Relaxed structures: MgZn3Se2Te2

Hydrostatic pressure was applied to MgZn3Se2Te2. The atoms and the lattice relaxed at each pressure.

MgZn3Se2Te2 (P3m1), relaxed in PBEsol+U+D3(BJ)+SOC (our DFT code):
{"group": "P3m1", "cell": {"a": 4.13, "c": 13.805}, "sites": [["Mg", "1b", "1/3", "2/3", 0.5036], ["Se", "1b", "1/3", "2/3", 0.1768], ["Se", "1c", "2/3", "1/3", 0.9487], ["Te", "1b", "1/3", "2/3", 0.7023], ["Te", "1c", "2/3", "1/3", 0.4166], ["Zn", "1b", "1/3", "2/3", 0.0005], ["Zn", "1c", "2/3", "1/3", 0.2283], ["Zn", "1c", "2/3", "1/3", 0.7732]]}

MgZn3Se2Te2 (P3m1), relaxed in MS2 (GPAW):
{"group": "P3m1", "cell": {"a": 4.188, "c": 13.926}, "sites": [["Mg", "1b", "1/3", "2/3", 0.503], ["Se", "1b", "1/3", "2/3", 0.1768], ["Se", "1c", "2/3", "1/3", 0.948], ["Te", "1b", "1/3", "2/3", 0.7035], ["Te", "1c", "2/3", "1/3", 0.4171], ["Zn", "1b", "1/3", "2/3", 0.0004], ["Zn", "1c", "2/3", "1/3", 0.2292], ["Zn", "1c", "2/3", "1/3", 0.7721]]}

MgZn3Se2Te2 (P3m1), at 2 GPa, relaxed in HSE06 (our DFT code):
{"group": "P3m1", "cell": {"a": 4.168, "c": 13.866}, "sites": [["Mg", "1b", "1/3", "2/3", 0.5029], ["Se", "1b", "1/3", "2/3", 0.1773], ["Se", "1c", "2/3", "1/3", 0.9482], ["Te", "1b", "1/3", "2/3", 0.7013], ["Te", "1c", "2/3", "1/3", 0.4185], ["Zn", "1b", "1/3", "2/3", 0.0005], ["Zn", "1c", "2/3", "1/3", 0.2292], ["Zn", "1c", "2/3", "1/3", 0.7722]]}

MgZn3Se2Te2 (P3m1), at 2 GPa, relaxed in PBEsol (VASP):
{"group": "P3m1", "cell": {"a": 4.121, "c": 13.789}, "sites": [["Mg", "1b", "1/3", "2/3", 0.5038], ["Se", "1b", "1/3", "2/3", 0.1767], ["Se", "1c", "2/3", "1/3", 0.9487], ["Te", "1b", "1/3", "2/3", 0.7027], ["Te", "1c", "2/3", "1/3", 0.4161], ["Zn", "1b", "1/3", "2/3", 0.0005], ["Zn", "1c", "2/3", "1/3", 0.2281], ["Zn", "1c", "2/3", "1/3", 0.7735]]}

MgZn3Se2Te2 (P3m1), at 2 GPa, relaxed in r2SCAN (our DFT code):
{"group": "P3m1", "cell": {"a": 4.151, "c": 13.831}, "sites": [["Mg", "1b", "1/3", "2/3", 0.5031], ["Se", "1b", "1/3", "2/3", 0.1769], ["Se", "1c", "2/3", "1/3", 0.9484], ["Te", "1b", "1/3", "2/3", 0.7021], ["Te", "1c", "2/3", "1/3", 0.4175], ["Zn", "1b", "1/3", "2/3", 0.0005], ["Zn", "1c", "2/3", "1/3", 0.2287], ["Zn", "1c", "2/3", "1/3", 0.7729]]}

MgZn3Se2Te2 (P3m1), at 2 GPa, relaxed in PBEsol+U+D3(BJ)+SOC (our DFT code):
{"group": "P3m1", "cell": {"a": 4.079, "c": 13.679}, "sites": [["Mg", "1b", "1/3", "2/3", 0.5041], ["Se", "1b", "1/3", "2/3", 0.1768], ["Se", "1c", "2/3", "1/3", 0.9489], ["Te", "1b", "1/3", "2/3", 0.7019], ["Te", "1c", "2/3", "1/3", 0.4161], ["Zn", "1b", "1/3", "2/3", 0.0005], ["Zn", "1c", "2/3", "1/3", 0.2281], ["Zn", "1c", "2/3", "1/3", 0.7737]]}

MgZn3Se2Te2 (P3m1), at 2 GPa, relaxed in MS2 (GPAW):
{"group": "P3m1", "cell": {"a": 4.133, "c": 13.79}, "sites": [["Mg", "1b", "1/3", "2/3", 0.5037], ["Se", "1b", "1/3", "2/3", 0.1768], ["Se", "1c", "2/3", "1/3", 0.9482], ["Te", "1b", "1/3", "2/3", 0.7031], ["Te", "1c", "2/3", "1/3", 0.4166], ["Zn", "1b", "1/3", "2/3", 0.0003], ["Zn", "1c", "2/3", "1/3", 0.2289], ["Zn", "1c", "2/3", "1/3", 0.7725]]}

MgZn3Se2Te2 (P3m1), at 4 GPa, relaxed in HSE06 (our DFT code):
{"group": "P3m1", "cell": {"a": 4.119, "c": 13.745}, "sites": [["Mg", "1b", "1/3", "2/3", 0.5033], ["Se", "1b", "1/3", "2/3", 0.1773], ["Se", "1c", "2/3", "1/3", 0.9484], ["Te", "1b", "1/3", "2/3", 0.701], ["Te", "1c", "2/3", "1/3", 0.418], ["Zn", "1b", "1/3", "2/3", 0.0005], ["Zn", "1c", "2/3", "1/3", 0.2289], ["Zn", "1c", "2/3", "1/3", 0.7726]]}

MgZn3Se2Te2 (P3m1), at 4 GPa, relaxed in PBEsol (VASP):
{"group": "P3m1", "cell": {"a": 4.073, "c": 13.673}, "sites": [["Mg", "1b", "1/3", "2/3", 0.5043], ["Se", "1b", "1/3", "2/3", 0.1767], ["Se", "1c", "2/3", "1/3", 0.9489], ["Te", "1b", "1/3", "2/3", 0.7022], ["Te", "1c", "2/3", "1/3", 0.4157], ["Zn", "1b", "1/3", "2/3", 0.0005], ["Zn", "1c", "2/3", "1/3", 0.228], ["Zn", "1c", "2/3", "1/3", 0.7738]]}

MgZn3Se2Te2 (P3m1), at 4 GPa, relaxed in r2SCAN (our DFT code):
{"group": "P3m1", "cell": {"a": 4.103, "c": 13.716}, "sites": [["Mg", "1b", "1/3", "2/3", 0.5036], ["Se", "1b", "1/3", "2/3", 0.1769], ["Se", "1c", "2/3", "1/3", 0.9486], ["Te", "1b", "1/3", "2/3", 0.7017], ["Te", "1c", "2/3", "1/3", 0.417], ["Zn", "1b", "1/3", "2/3", 0.0005], ["Zn", "1c", "2/3", "1/3", 0.2285], ["Zn", "1c", "2/3", "1/3", 0.7732]]}

MgZn3Se2Te2 (P3m1), at 4 GPa, relaxed in PBEsol+U+D3(BJ)+SOC (our DFT code):
{"group": "P3m1", "cell": {"a": 4.035, "c": 13.574}, "sites": [["Mg", "1b", "1/3", "2/3", 0.5045], ["Se", "1b", "1/3", "2/3", 0.1768], ["Se", "1c", "2/3", "1/3", 0.949], ["Te", "1b", "1/3", "2/3", 0.7014], ["Te", "1c", "2/3", "1/3", 0.4157], ["Zn", "1b", "1/3", "2/3", 0.0005], ["Zn", "1c", "2/3", "1/3", 0.228], ["Zn", "1c", "2/3", "1/3", 0.774]]}

MgZn3Se2Te2 (P3m1), at 4 GPa, relaxed in MS2 (GPAW):
{"group": "P3m1", "cell": {"a": 4.085, "c": 13.677}, "sites": [["Mg", "1b", "1/3", "2/3", 0.5042], ["Se", "1b", "1/3", "2/3", 0.1767], ["Se", "1c", "2/3", "1/3", 0.9484], ["Te", "1b", "1/3", "2/3", 0.7029], ["Te", "1c", "2/3", "1/3", 0.416], ["Zn", "1b", "1/3", "2/3", 0.0002], ["Zn", "1c", "2/3", "1/3", 0.2287], ["Zn", "1c", "2/3", "1/3", 0.7729]]}

MgZn3Se2Te2 (P3m1), at 6 GPa, relaxed in HSE06 (our DFT code):
{"group": "P3m1", "cell": {"a": 4.076, "c": 13.639}, "sites": [["Mg", "1b", "1/3", "2/3", 0.5038], ["Se", "1b", "1/3", "2/3", 0.1773], ["Se", "1c", "2/3", "1/3", 0.9486], ["Te", "1b", "1/3", "2/3", 0.7006], ["Te", "1c", "2/3", "1/3", 0.4176], ["Zn", "1b", "1/3", "2/3", 0.0005], ["Zn", "1c", "2/3", "1/3", 0.2288], ["Zn", "1c", "2/3", "1/3", 0.7729]]}

MgZn3Se2Te2 (P3m1), at 6 GPa, relaxed in PBEsol (VASP):
{"group": "P3m1", "cell": {"a": 4.031, "c": 13.578}, "sites": [["Mg", "1b", "1/3", "2/3", 0.5047], ["Se", "1b", "1/3", "2/3", 0.1766], ["Se", "1c", "2/3", "1/3", 0.949], ["Te", "1b", "1/3", "2/3", 0.7019], ["Te", "1c", "2/3", "1/3", 0.4152], ["Zn", "1b", "1/3", "2/3", 0.0005], ["Zn", "1c", "2/3", "1/3", 0.2278], ["Zn", "1c", "2/3", "1/3", 0.7743]]}

MgZn3Se2Te2 (P3m1), at 6 GPa, relaxed in r2SCAN (our DFT code):
{"group": "P3m1", "cell": {"a": 4.061, "c": 13.613}, "sites": [["Mg", "1b", "1/3", "2/3", 0.504], ["Se", "1b", "1/3", "2/3", 0.1769], ["Se", "1c", "2/3", "1/3", 0.9487], ["Te", "1b", "1/3", "2/3", 0.7014], ["Te", "1c", "2/3", "1/3", 0.4166], ["Zn", "1b", "1/3", "2/3", 0.0005], ["Zn", "1c", "2/3", "1/3", 0.2284], ["Zn", "1c", "2/3", "1/3", 0.7736]]}

MgZn3Se2Te2 (P3m1), at 6 GPa, relaxed in PBEsol+U+D3(BJ)+SOC (our DFT code):
{"group": "P3m1", "cell": {"a": 3.995, "c": 13.482}, "sites": [["Mg", "1b", "1/3", "2/3", 0.5049], ["Se", "1b", "1/3", "2/3", 0.1767], ["Se", "1c", "2/3", "1/3", 0.9492], ["Te", "1b", "1/3", "2/3", 0.701], ["Te", "1c", "2/3", "1/3", 0.4153], ["Zn", "1b", "1/3", "2/3", 0.0005], ["Zn", "1c", "2/3", "1/3", 0.2279], ["Zn", "1c", "2/3", "1/3", 0.7744]]}

MgZn3Se2Te2 (P3m1), at 6 GPa, relaxed in MS2 (GPAW):
{"group": "P3m1", "cell": {"a": 4.043, "c": 13.577}, "sites": [["Mg", "1b", "1/3", "2/3", 0.5047], ["Se", "1b", "1/3", "2/3", 0.1767], ["Se", "1c", "2/3", "1/3", 0.9485], ["Te", "1b", "1/3", "2/3", 0.7025], ["Te", "1c", "2/3", "1/3", 0.4156], ["Zn", "1b", "1/3", "2/3", 0.0002], ["Zn", "1c", "2/3", "1/3", 0.2286], ["Zn", "1c", "2/3", "1/3", 0.7732]]}

MgZn3Se2Te2 (P3m1), at 8 GPa, relaxed in HSE06 (our DFT code):
{"group": "P3m1", "cell": {"a": 4.037, "c": 13.547}, "sites": [["Mg", "1b", "1/3", "2/3", 0.5041], ["Se", "1b", "1/3", "2/3", 0.1773], ["Se", "1c", "2/3", "1/3", 0.9487], ["Te", "1b", "1/3", "2/3", 0.7003], ["Te", "1c", "2/3", "1/3", 0.4171], ["Zn", "1b", "1/3", "2/3", 0.0005], ["Zn", "1c", "2/3", "1/3", 0.2286], ["Zn", "1c", "2/3", "1/3", 0.7733]]}

MgZn3Se2Te2 (P3m1), at 8 GPa, relaxed in r2SCAN (our DFT code):
{"group": "P3m1", "cell": {"a": 4.023, "c": 13.523}, "sites": [["Mg", "1b", "1/3", "2/3", 0.5044], ["Se", "1b", "1/3", "2/3", 0.1768], ["Se", "1c", "2/3", "1/3", 0.9488], ["Te", "1b", "1/3", "2/3", 0.701], ["Te", "1c", "2/3", "1/3", 0.4163], ["Zn", "1b", "1/3", "2/3", 0.0005], ["Zn", "1c", "2/3", "1/3", 0.2283], ["Zn", "1c", "2/3", "1/3", 0.7739]]}

MgZn3Se2Te2 (P3m1), at 8 GPa, relaxed in PBEsol+U+D3(BJ)+SOC (our DFT code):
{"group": "P3m1", "cell": {"a": 3.959, "c": 13.403}, "sites": [["Mg", "1b", "1/3", "2/3", 0.5053], ["Se", "1b", "1/3", "2/3", 0.1766], ["Se", "1c", "2/3", "1/3", 0.9492], ["Te", "1b", "1/3", "2/3", 0.7006], ["Te", "1c", "2/3", "1/3", 0.4149], ["Zn", "1b", "1/3", "2/3", 0.0006], ["Zn", "1c", "2/3", "1/3", 0.2279], ["Zn", "1c", "2/3", "1/3", 0.7748]]}

MgZn3Se2Te2 (P3m1), at 8 GPa, relaxed in MS2 (GPAW):
{"group": "P3m1", "cell": {"a": 4.005, "c": 13.491}, "sites": [["Mg", "1b", "1/3", "2/3", 0.5051], ["Se", "1b", "1/3", "2/3", 0.1766], ["Se", "1c", "2/3", "1/3", 0.9486], ["Te", "1b", "1/3", "2/3", 0.7022], ["Te", "1c", "2/3", "1/3", 0.4152], ["Zn", "1b", "1/3", "2/3", 0.0003], ["Zn", "1c", "2/3", "1/3", 0.2284], ["Zn", "1c", "2/3", "1/3", 0.7736]]}
